Magnetic moments of W3Mo2Fe5P6 (Cm)

The starting structure is that of V5W5Si6 (Cm), with V replaced by Fe, Si replaced by P, and the W on one of its sites replaced by Mo.

VASP relaxed the atoms and the lattice in PBE, with PBE PAW potentials (P, Fe_pv, Mo_pv, W_sv), a 520 eV cutoff, Gaussian smearing of 0.1 eV and 6×6×6 k-points along the computed cell's own vectors. The spins are collinear and spin–orbit coupling is left out, so no moment has an orbital part. An atom's moment is the part within a sphere round it, so the atoms' moments needn't add up to the cell's. In a test, such moments on V to Ni lay typically 0.2 to 0.4 μB from measured ordered moments. In a test, a search of spin orders like the one below ended with antiparallel spins for three in four known antiferromagnets, and with parallel ones for seven in eight ferromagnets.

Computing times, on virtual CPUs of a shared Intel Xeon server
Method | k-points | Work | Runs | Total CPU time
PBE (VASP) | 6×6×6 | 1 cell of 16 atoms, relaxed | 8 | 26 h
A total includes any relaxation, mostly from another method's geometry, and further runs for band edges, spin states, other properties or references, whose cells and meshes can differ.

A machine-learned potential finds that the relaxed structure, once disturbed, distorts and gains about 48 meV per atom or more. The PBE formation energy is against the pure elements, each relaxed by the same method, and has no fitted corrections. In a test on known compounds, such values lay typically 0.05 eV per atom from measured enthalpies, and over 0.18 in one case of ten. It doesn't show whether the crystal is stable against other compounds.

Net spin moment of the 16-atom cell: PBE gives 4.22 μB
Formation energy: PBE gives −0.219 eV/atom
Volume: PBE gives 12.97 Å³ per atom

In PBE the state given has antiparallel spins that don't cancel, and no gap or one of under 0.1 eV. Its spins started with sizes of 3 μB on Fe. The crystal was first relaxed from a start with parallel spins, and two other patterns of signs were then tried at that geometry. The lower lay 6 meV per atom of Fe below the first state, so it was relaxed in its turn and is the one given. The first had parallel spins, with a net moment of 6.21 μB for this cell. So small a difference leaves the true order open. The relaxation kept the symmetry of the atoms and their starting spins. Any distortions of under 0.02 Å were then averaged out.

The crystal is monoclinic, Cm (No. 8), with a = 12.614 Å, b = 5.214 Å, c = 8.879 Å, β = 134.7°. These and the sites are of the conventional cell, and the computed one has 16 atoms.

Element | Site | Position | Spin moment in PBE (μB)
P | 4b | 0.0075, 0.2544, 0.0007 | −0.01
P | 2a | 0.1713, 0, 0.8309 | 0.02
P | 2a | 0.8161, 0, 0.1477 | −0.01
P | 2a | 0.3364, 0, 0.5104 | 0.00
P | 2a | 0.6716, 0, 0.5084 | −0.01
Fe | 2a | 0.7094, 0, 0.2689 | 1.19
Fe | 2a | 0.2941, 0, 0.7249 | −1.36
Fe | 2a | 0.7839, 0, 0.8555 | 1.65
Fe | 2a | 0.2198, 0, 0.1627 | 1.74
Fe | 2a | 0.5596, 0, 0.8459 | 1.20
Mo | 4b | 0.4975, 0.2491, 0.4983 | 0.02
W | 2a | 0.4290, 0, 0.1459 | −0.10
W | 2a | 0.0675, 0, 0.2875 | 0.03
W | 2a | 0.9309, 0, 0.7132 | −0.03